Relaxed structures: Si2CO6

Biaxial strain was applied to Si2CO6 in the (001) plane. Positive strain is tensile. Indices refer to the conventional cell of the ordered crystal (C2). The atoms and the rest of the lattice relaxed, so that the only stress is the imposed one.

Si2CO6 (C2), -0.5% biaxial strain in the (001) plane, relaxed in LDA (VASP):
{"group": "C2", "cell": {"a": 7.435, "b": 4.778, "c": 5.058, "beta": 91.14}, "sites": [["C", "2b", 0, 0.525, 0.5], ["O", "4c", 0.0347, 0.3589, 0.2834], ["O", "4c", 0.1465, 0.6923, 0.5565], ["O", "4c", 0.1838, 0.9504, 0.0243], ["Si", "4c", 0.2264, 0.2359, 0.1798]]}

Si2CO6 (C2), -1% biaxial strain in the (001) plane, relaxed in LDA (VASP):
{"group": "C2", "cell": {"a": 7.398, "b": 4.754, "c": 5.073, "beta": 91.01}, "sites": [["C", "2b", 0, 0.5265, 0.5], ["O", "4c", 0.034, 0.3598, 0.2834], ["O", "4c", 0.1471, 0.6944, 0.5558], ["O", "4c", 0.1832, 0.9475, 0.0263], ["Si", "4c", 0.2263, 0.235, 0.1799]]}

Si2CO6 (C2), -1.5% biaxial strain in the (001) plane, relaxed in LDA (VASP):
{"group": "C2", "cell": {"a": 7.36, "b": 4.73, "c": 5.088, "beta": 90.88}, "sites": [["C", "2b", 0, 0.5279, 0.5], ["O", "4c", 0.0334, 0.3607, 0.2835], ["O", "4c", 0.1477, 0.6966, 0.5553], ["O", "4c", 0.1826, 0.9447, 0.0282], ["Si", "4c", 0.2263, 0.234, 0.1801]]}

Si2CO6 (C2), -1.5% biaxial strain in the (001) plane, other dimensions held, relaxed in LDA (VASP):
{"group": "C2", "cell": {"a": 7.36, "b": 4.73, "c": 5.044, "beta": 91.23}, "sites": [["C", "2b", 0, 0.5278, 0.5], ["O", "4c", 0.0316, 0.3604, 0.2815], ["O", "4c", 0.1485, 0.6961, 0.5527], ["O", "4c", 0.1819, 0.9451, 0.027], ["Si", "4c", 0.2251, 0.2346, 0.18]]}
